Crystal record: Cs3FeF6 (Fm-3m)

The starting structure is Materials Project mp-1205629.

VASP relaxed the atoms and the lattice in PBE+U, with PBE PAW potentials (F, Fe_pv, Cs_sv), a 520 eV cutoff, Gaussian smearing of 0.05 eV, U = 5.3 eV on Fe d and 4×4×4 k-points along the computed cell's own vectors. r2SCAN was run once at that geometry, with no U, from the same starting spins. The spins are collinear and spin–orbit coupling is left out, so no moment has an orbital part. An atom's moment is the part within a sphere round it, so the atoms' moments needn't add up to the cell's. In a test, such moments on V to Ni lay typically 0.2 to 0.4 μB from measured ordered moments. In a test, a search of spin orders like the one below ended with antiparallel spins for three in four known antiferromagnets, and with parallel ones for seven in eight ferromagnets.

Computing times, on virtual CPUs of a shared server
Method | k-points | Work | Runs | Total CPU time
PBE+U (VASP) | 4×4×4 | 1 cell of 10 atoms, relaxed | 7 | 2.9 h
r2SCAN (VASP) | 4×4×4 | 1 cell of 10 atoms, fixed geometry | 1 | 23 min
A total includes any relaxation, mostly from another method's geometry, and further runs for band edges, spin states, other properties or references, whose cells and meshes can differ.

A machine-learned potential finds that the relaxed structure, once disturbed, distorts and gains about 9 meV per atom or more. The PBE+U formation energy is against the pure elements, each relaxed by the same method but with no U on Fe. It includes the fitted corrections of Wang et al. (2021) that the Materials Project uses: −0.462 eV for each F and −2.256 eV for each Fe. In a test on known compounds, such values lay typically 0.05 eV per atom from measured enthalpies, and over 0.18 in one case of ten. It doesn't show whether the crystal is stable against other compounds.

The crystal is cubic (Fm-3m). Its 10-atom cell in extended XYZ format, in Å:
10
Lattice="0 4.8101 4.8101 4.8101 0 4.8101 4.8101 4.8101 0" pbc="T T T"
F 1.97 4.81 4.81
F 7.651 4.81 4.81
F 4.81 1.97 4.81
F 4.81 7.651 4.81
F 4.81 4.81 1.97
F 4.81 4.81 7.651
Fe 0 0 0
Cs 2.405 2.405 2.405
Cs 7.215 7.215 7.215
Cs 4.81 4.81 4.81

Spin moments in μB, in the same order of atoms:
PBE+U: 0.08 0.08 0.08 0.08 0.08 0.08 4.42 0.00 0.00 0.01
r2SCAN: 0.10 0.10 0.10 0.10 0.10 0.10 4.29 0.00 0.00 0.01

Property | Method and value
Net spin moment of the 10-atom cell | PBE+U gives 5.00 μB, r2SCAN gives 5.00 μB
Formation energy | PBE+U gives −2.928 eV/atom
Volume | PBE+U gives 22.26 Å³ per atom

In PBE+U the state given has parallel spins, and a gap at the computed k-points. Its spins started with sizes of 5 μB on Fe. The crystal was first relaxed from a start with parallel spins, and two other patterns of signs were then tried at that geometry. The first state is the one given. The nearest other had antiparallel spins that cancel, and lay within 1 meV per atom of Fe of it, above or below. So small a difference leaves the true order open. The relaxation kept the symmetry of the atoms and their starting spins. Any distortions of under 0.02 Å were then averaged out.